Relaxed structures: Ag2Se

In Ag2Se, one Ag atom in 16 (10-fold site) was replaced by Hg or Pb. All runs used one cell of 24 atoms, in which the atoms and the lattice relaxed.

Hg substituting for Ag (10-fold site) in Ag2Se (P212121), 1 in 16, relaxed in r2SCAN (VASP):
24
Lattice="-4.4808 7.1227 0.0341 -4.4799 -7.1219 -0.1079 4.5389 0.0741 7.7306" pbc="T T T"
Ag -3.611 -2.712 0.394
Ag -3.521 4.51 0.484
Ag -6.654 1.93 0.997
Ag -2.134 1.964 1.044
Se 0.5 -0.028 1.247
Se -3.862 0 1.342
Se -5.036 -3.55 2.496
Se -5.003 3.541 2.545
Ag -2.242 -1.607 2.808
Ag -2.277 5.569 2.983
Ag -0.815 0.866 3.424
Ag -5.288 0.887 3.454
Ag -3.081 -4.414 4.11
Ag -3.051 2.733 4.245
Ag -0.063 -1.967 4.742
Ag -4.527 -1.946 4.751
Se -2.839 0.077 5.002
Se 1.643 0.065 5.103
Se -1.735 -3.58 6.309
Se -1.715 3.637 6.441
Ag 0.11 -5.439 6.699
Ag 0.255 1.891 6.861
Ag 3.135 -0.841 7.24
Hg -1.251 -0.686 7.159

Hg substituting for Ag (10-fold site) in Ag2Se (P212121), 1 in 16, relaxed in PBEsol (VASP):
24
Lattice="-4.5571 6.9674 0.0346 -4.5571 -6.9674 -0.0805 4.596 0.0623 7.3251" pbc="T T T"
Ag -3.67 -2.629 0.281
Ag -3.626 4.395 0.362
Ag -6.82 1.906 0.961
Ag -2.189 1.914 0.953
Se -3.927 0.017 1.34
Se 0.505 -0.014 1.255
Se -5.123 -3.459 2.322
Se -5.094 3.467 2.369
Ag -2.255 -1.58 2.68
Ag -2.297 5.448 2.811
Ag -0.861 0.873 3.334
Ag -5.405 0.889 3.385
Ag -3.151 -4.345 3.83
Ag -3.101 2.654 3.921
Ag -4.567 -1.898 4.532
Ag -0.021 -1.928 4.548
Se -2.868 0.058 4.845
Se 1.658 0.048 4.93
Se -1.758 -3.505 5.923
Se -1.732 3.54 6.041
Ag 0.071 -5.329 6.319
Ag 0.171 1.801 6.485
Ag 3.182 -0.84 6.957
Hg -1.34 -0.735 6.966

Pb substituting for Ag (10-fold site) in Ag2Se (P212121), 1 in 16, relaxed in r2SCAN (VASP):
24
Lattice="-4.3556 7.0836 0.0515 -4.5333 -7.2003 -0.3191 4.6611 0.2548 8.059" pbc="T T T"
Ag -3.114 -2.48 0.436
Ag -3.713 4.332 0.468
Ag -6.664 1.933 1.102
Ag -1.899 2.018 1.138
Se 0.566 -0.075 1.189
Se -3.609 0.005 1.277
Se -4.868 -3.575 2.299
Se -4.925 3.441 2.67
Ag -2.21 5.509 2.96
Ag -2.229 -1.659 3.138
Ag -5.266 0.739 3.302
Ag -0.644 0.774 3.55
Ag -2.703 2.747 4.143
Ag -3.168 -4.474 4.196
Ag -4.693 -1.906 4.706
Ag 0.085 -2.091 4.856
Se -2.924 0.145 5.015
Se 1.628 0.074 5.272
Se -1.8 -3.521 6.375
Se -1.523 3.572 6.617
Ag 0.427 -4.902 6.859
Pb -1.268 -0.649 7.259
Ag 0.44 1.95 7.309
Ag 3.342 -0.251 7.362

Pb substituting for Ag (10-fold site) in Ag2Se (P212121), 1 in 16, relaxed in PBEsol (VASP):
24
Lattice="-4.4422 6.9577 0.0947 -4.6024 -7.0617 -0.2681 4.6722 0.253 7.5533" pbc="T T T"
Ag -3.205 -2.455 0.328
Ag -3.836 4.389 0.293
Ag -6.789 1.856 1.055
Ag -1.997 2.088 1.065
Se 0.47 0.004 1.237
Se -3.555 0.028 1.266
Se -4.984 -3.393 2.117
Se -5.05 3.402 2.421
Ag -2.319 5.367 2.877
Ag -2.193 -1.664 3.079
Ag -5.314 0.7 3.186
Ag -0.772 0.813 3.477
Ag -3.226 -4.433 3.798
Ag -2.945 2.631 3.835
Ag -4.686 -1.893 4.525
Ag 0.129 -2.118 4.821
Se -2.996 0.136 4.865
Se 1.638 0.06 4.926
Se -1.933 -3.473 5.917
Se -1.624 3.467 6.125
Ag 0.323 -4.753 6.465
Ag 0.343 1.908 6.834
Ag 3.343 -0.21 6.933
Pb -1.29 -0.668 7.115
